Relaxed structures: SnGe2C

Biaxial strain was applied to SnGe2C in the (0001) plane. Positive strain is tensile. Indices refer to the conventional cell of the ordered crystal (R3m). The atoms and the rest of the lattice relaxed, so that the only stress is the imposed one.

SnGe2C (R3m), -2% biaxial strain in the (0001) plane, relaxed in r2SCAN:
{"group": "R3m", "cell": {"a": 3.705, "c": 18.889}, "sites": [["C", "3a", 0, 0, 0.0062], ["Ge", "3a", 0, 0, 0.1118], ["Ge", "3a", 0, 0, 0.4963], ["Sn", "3a", 0, 0, 0.6358]]}

SnGe2C (R3m), -2% biaxial strain in the (0001) plane, relaxed in PBEsol:
{"group": "R3m", "cell": {"a": 3.695, "c": 18.912}, "sites": [["C", "3a", 0, 0, 0.0059], ["Ge", "3a", 0, 0, 0.1112], ["Ge", "3a", 0, 0, 0.497], ["Sn", "3a", 0, 0, 0.636]]}

SnGe2C (R3m), -1% biaxial strain in the (0001) plane, relaxed in r2SCAN:
{"group": "R3m", "cell": {"a": 3.743, "c": 18.824}, "sites": [["C", "3a", 0, 0, 0.0061], ["Ge", "3a", 0, 0, 0.1121], ["Ge", "3a", 0, 0, 0.4959], ["Sn", "3a", 0, 0, 0.636]]}

SnGe2C (R3m), -1% biaxial strain in the (0001) plane, relaxed in PBEsol:
{"group": "R3m", "cell": {"a": 3.733, "c": 18.827}, "sites": [["C", "3a", 0, 0, 0.0058], ["Ge", "3a", 0, 0, 0.1116], ["Ge", "3a", 0, 0, 0.4964], ["Sn", "3a", 0, 0, 0.6362]]}

SnGe2C (R3m), +1% biaxial strain in the (0001) plane, relaxed in r2SCAN:
{"group": "R3m", "cell": {"a": 3.819, "c": 18.706}, "sites": [["C", "3a", 0, 0, 0.9941], ["Ge", "3a", 0, 0, 0.5049], ["Ge", "3a", 0, 0, 0.8873], ["Sn", "3a", 0, 0, 0.3637]]}

SnGe2C (R3m), +1% biaxial strain in the (0001) plane, relaxed in PBEsol:
{"group": "R3m", "cell": {"a": 3.808, "c": 18.689}, "sites": [["C", "3a", 0, 0, 0.0056], ["Ge", "3a", 0, 0, 0.1123], ["Ge", "3a", 0, 0, 0.4956], ["Sn", "3a", 0, 0, 0.6366]]}

SnGe2C (R3m), +2% biaxial strain in the (0001) plane, relaxed in r2SCAN:
{"group": "R3m", "cell": {"a": 3.857, "c": 18.652}, "sites": [["C", "3a", 0, 0, 0.0058], ["Ge", "3a", 0, 0, 0.113], ["Ge", "3a", 0, 0, 0.4947], ["Sn", "3a", 0, 0, 0.6364]]}

SnGe2C (R3m), +2% biaxial strain in the (0001) plane, relaxed in PBEsol:
{"group": "R3m", "cell": {"a": 3.846, "c": 18.628}, "sites": [["C", "3a", 0, 0, 0.9945], ["Ge", "3a", 0, 0, 0.5048], ["Ge", "3a", 0, 0, 0.8874], ["Sn", "3a", 0, 0, 0.3632]]}

SnGe2C (R3m), +2% biaxial strain in the (0001) plane, other dimensions held, relaxed in r2SCAN:
{"group": "R3m", "cell": {"a": 3.857, "c": 18.764}, "sites": [["C", "3a", 0, 0, 0.006], ["Ge", "3a", 0, 0, 0.1128], ["Ge", "3a", 0, 0, 0.4948], ["Sn", "3a", 0, 0, 0.6364]]}

SnGe2C (R3m), +2% biaxial strain in the (0001) plane, other dimensions held, relaxed in PBEsol:
{"group": "R3m", "cell": {"a": 3.846, "c": 18.754}, "sites": [["C", "3a", 0, 0, 0.9943], ["Ge", "3a", 0, 0, 0.5048], ["Ge", "3a", 0, 0, 0.8876], ["Sn", "3a", 0, 0, 0.3633]]}
